Relaxed structures: CdZn2S2Se

In CdZn2S2Se, one Se atom in 5 was replaced by Cl or Br. All runs used one cell of 30 atoms, in which the atoms and the lattice relaxed.

Cl substituting for Se in CdZn2S2Se (Imm2), 1 in 5, relaxed in PBE (VASP):
30
Lattice="-4.0357 -7.9596 0 8.0776 -3.9829 0 -2.0209 5.9712 8.741" pbc="T T T"
Cl 2.022 -7.961 1.096
Se -1.989 -7.979 1.273
Se 2.008 -4.07 1.277
Se -2.046 -3.961 1.273
Se 6.071 -3.893 1.277
Cd -2.017 -5.97 3.013
Cd 2.012 -2.045 3.006
Cd -2.011 -1.936 3.006
Cd 2.025 -5.975 3.114
Cd 6.053 -1.988 3.114
S -0.023 -5.981 4.626
S 4.074 -5.987 4.626
S 0.001 -1.99 4.604
S 4.005 -1.976 4.626
S 0.024 2.001 4.626
Zn -4.04 -3.985 5.945
Zn -0.009 -3.974 5.911
Zn 4.039 -3.982 5.913
Zn 0.01 -0.006 5.911
Zn 4.042 0.005 5.945
S -2.013 -3.996 7.239
S 2.014 -3.997 7.218
S -2.013 0.017 7.218
S 2.014 0.016 7.239
S -2.02 3.981 7.249
Zn -2.125 -1.985 8.44
Zn 2.126 -1.996 8.44
Zn 2.038 -5.972 8.574
Zn -2.037 1.992 8.574
Zn 2.018 1.99 8.594

Br substituting for Se in CdZn2S2Se (Imm2), 1 in 5, relaxed in PBE (VASP):
30
Lattice="-4.0563 -7.999 0 8.1202 -4.0033 0 -2.032 6.0012 8.7439" pbc="T T T"
Br 2.033 -8.001 1.225
Se -2.03 -8.008 1.267
Se -2.025 -3.991 1.267
Se 2.026 -4.046 1.255
Se 6.096 -3.957 1.255
Cd -2.027 -6 3.015
Cd -2.017 -1.97 3.006
Cd 2.019 -2.03 3.006
Cd 2.035 -5.868 3.161
Cd 6.086 -2.136 3.161
S -0.027 -6 4.632
S 4.1 -6.013 4.628
S 0.001 -2 4.604
S 4.022 -1.99 4.628
S 0.028 2 4.632
Zn -4.069 -4.008 5.937
Zn -0.013 -3.984 5.915
Zn 4.061 -4.002 5.915
Zn 0.014 -0.016 5.915
Zn 4.07 0.008 5.937
S -2.03 -4.012 7.229
S 2.026 -4.017 7.213
S -2.025 0.017 7.213
S 2.031 0.012 7.229
S -2.031 4.001 7.237
Zn -2.2 -1.994 8.417
Zn 2.201 -2.006 8.417
Zn 2.038 -6.005 8.561
Zn -2.037 2.005 8.561
Zn 2.029 1.999 8.578
